Relaxed structures: Mg3Sc2SiO8

In Mg3Sc2SiO8, one Mg atom in 6 (site 1 of 3) was replaced by Cu or Bi. All runs used one cell of 28 atoms, in which the atoms and the lattice relaxed.

Cu substituting for Mg (site 1 of 3) in Mg3Sc2SiO8 (Cm), 1 in 6, spin-polarized, relaxed in HSE06:
28
Lattice="0.003 6.5269 -0.0022 -0.6225 3.2613 5.6624 8.2299 -1.6279 -0.0285" pbc="T T T"
O 2.954 0.007 0.525
O 3.077 3.262 0.532
Cu 5.262 3.266 0.518
Mg 5.29 0.004 0.657
O 7.18 3.27 0.846
O 7.264 0.004 0.898
O 1.02 3.294 2.012
O 0.968 6.492 2.022
Si 2.71 6.525 2.143
Si 2.741 3.267 2.153
O 4.45 6.546 2.485
O 4.398 3.241 2.592
Sc -0.122 1.627 2.859
O 2.573 1.601 2.918
Sc -0.209 4.898 2.852
O 2.657 4.925 2.924
Mg 4.966 4.899 3.432
Mg 5.008 1.624 3.459
O 6.955 1.625 3.578
O 6.923 4.907 3.565
O 0.468 4.912 4.817
O 0.471 8.138 4.85
Mg 2.42 4.89 5.075
Mg 2.42 8.164 5.084
O 4.417 4.844 5.26
O 4.406 8.21 5.264
Sc -0.571 3.267 5.636
Sc 7.593 4.895 5.58

Cu substituting for Mg (site 1 of 3) in Mg3Sc2SiO8 (Cm), 1 in 6, spin-polarized, relaxed in PBEsol:
28
Lattice="0.0086 6.5443 -0.0047 -0.621 3.2672 5.6446 8.2247 -1.6252 -0.0302" pbc="T T T"
O 2.945 0.014 0.509
O 3.102 3.273 0.521
Cu 5.258 3.279 0.488
Mg 5.306 0.011 0.679
O 7.164 3.294 0.831
O 7.278 0.009 0.905
O 1.016 3.325 1.979
O 0.957 6.484 1.997
Si 2.736 3.28 2.149
Si 2.7 6.541 2.132
O 4.44 6.581 2.487
O 4.379 3.227 2.619
Sc -0.064 1.631 2.848
Sc -0.222 4.913 2.837
O 2.5 1.6 2.914
O 2.665 4.944 2.924
Mg 4.968 4.913 3.408
Mg 5.042 1.62 3.463
O 6.928 4.935 3.535
O 6.981 1.626 3.561
O 0.462 4.934 4.799
O 0.47 8.147 4.85
Mg 2.426 4.905 5.046
Mg 2.427 8.186 5.06
O 4.437 4.848 5.251
O 4.416 8.244 5.26
Sc 7.558 4.916 5.547
Sc -0.559 3.276 5.616

Cu substituting for Mg (site 1 of 3) in Mg3Sc2SiO8 (Cm), 1 in 6, spin-polarized, relaxed in r2SCAN:
28
Lattice="0.0051 6.5354 -0.0032 -0.6217 3.2644 5.6601 8.2287 -1.6273 -0.0286" pbc="T T T"
O 2.959 0.01 0.521
O 3.094 3.267 0.531
Cu 5.254 3.272 0.518
Mg 5.29 0.006 0.664
O 7.166 3.281 0.845
O 7.261 0.005 0.904
O 1.023 3.308 1.996
O 0.969 6.49 2.009
Si 2.71 6.533 2.14
Si 2.742 3.273 2.154
O 4.449 6.562 2.488
O 4.393 3.236 2.606
Sc -0.212 4.905 2.849
Sc -0.097 1.629 2.858
O 2.547 1.601 2.919
O 2.663 4.934 2.927
Mg 4.966 4.907 3.425
Mg 5.022 1.622 3.462
O 6.962 1.625 3.573
O 6.921 4.92 3.554
O 0.471 4.923 4.818
O 0.475 8.143 4.858
Mg 2.427 4.898 5.067
Mg 2.425 8.174 5.077
O 4.428 4.846 5.257
O 4.412 8.226 5.262
Sc -0.573 3.271 5.633
Sc 7.57 4.904 5.573

Bi substituting for Mg (site 1 of 3) in Mg3Sc2SiO8 (Cm), 1 in 6, spin-polarized, relaxed in HSE06:
28
Lattice="-0.188 6.8753 0.027 -0.8043 3.4805 5.7349 8.4689 -1.968 -0.1431" pbc="T T T"
O 2.88 -0.137 0.394
Mg 5.371 -0.113 0.457
O 2.944 3.237 0.599
O 7.729 3.026 0.737
O 7.308 0.018 0.761
Bi 5.58 3.273 0.971
O 0.679 7.047 1.848
Si 2.515 6.876 2.084
Si 2.589 3.079 2.181
O 1 3.392 2.35
O 4.313 6.721 2.33
Sc 8.052 -0.267 2.632
O 2.772 1.526 2.724
Sc 0.081 5.295 2.849
O 3.755 3.713 3.073
O 2.131 5.754 3.204
Mg 5.028 1.505 3.403
O 6.866 4.835 3.427
Mg 4.875 5.211 3.454
O 6.982 1.194 3.639
O 0.297 8.405 4.725
O 0.238 5.112 4.882
Mg 2.264 5.125 5.074
Mg 2.179 8.418 5.166
O 4.097 8.584 5.192
O 4.315 5.204 5.315
Sc -0.862 6.745 5.528
Sc -0.576 10.097 5.544

Bi substituting for Mg (site 1 of 3) in Mg3Sc2SiO8 (Cm), 1 in 6, spin-polarized, relaxed in PBEsol (doubtful: this method may have relaxed the cell to another structure than the given one):
28
Lattice="-0.0309 6.5267 0.003 -0.7014 3.2691 5.7227 8.5377 -1.6713 -0.0874" pbc="T T T"
O 3.058 -0.022 0.439
Mg 5.457 -0.029 0.538
O 7.503 -0.017 0.686
O 3.102 3.245 0.69
O 7.791 3.179 0.731
Bi 5.625 3.266 1.049
O 0.915 6.635 1.876
O 0.993 3.173 2.139
Si 2.714 6.522 2.077
Si 2.68 3.187 2.292
O 4.512 6.442 2.409
Sc -0.314 1.635 2.792
Sc 0.073 4.943 2.833
O 2.691 1.486 2.905
O 2.384 5.042 2.907
O 4.116 3.343 3.144
Mg 5.103 1.561 3.415
O 7.159 1.601 3.518
O 7.175 4.802 3.508
Mg 5.186 4.956 3.477
O 0.46 8.117 4.745
O 0.507 4.921 4.846
Mg 2.48 4.927 5.103
Mg 2.413 8.098 5.089
O 4.421 8.061 5.223
O 4.484 4.996 5.255
Sc -0.542 3.273 5.583
Sc -0.618 6.486 5.563

Bi substituting for Mg (site 1 of 3) in Mg3Sc2SiO8 (Cm), 1 in 6, spin-polarized, relaxed in r2SCAN:
28
Lattice="-0.1897 6.8537 0.0134 -0.7998 3.4586 5.7232 8.486 -1.9632 -0.129" pbc="T T T"
O 2.907 -0.141 0.395
Mg 5.374 -0.119 0.461
O 2.964 3.233 0.598
O 7.737 3.009 0.743
O 7.321 -0.024 0.755
Bi 5.588 3.291 0.988
O 0.685 7.024 1.832
Si 2.526 6.846 2.07
Si 2.591 3.07 2.176
O 0.995 3.371 2.316
O 4.328 6.686 2.325
Sc 8.069 -0.279 2.635
O 2.783 1.518 2.724
Sc 0.073 5.271 2.846
O 3.735 3.707 3.101
O 2.131 5.737 3.201
Mg 5.041 1.503 3.387
O 6.887 4.795 3.426
Mg 4.899 5.187 3.458
O 7.002 1.206 3.625
O 0.295 8.375 4.703
O 0.26 5.087 4.883
Mg 2.29 5.09 5.056
Mg 2.185 8.376 5.124
O 4.107 8.534 5.163
O 4.34 5.182 5.316
Sc -0.855 6.709 5.527
Sc -0.591 10.067 5.523
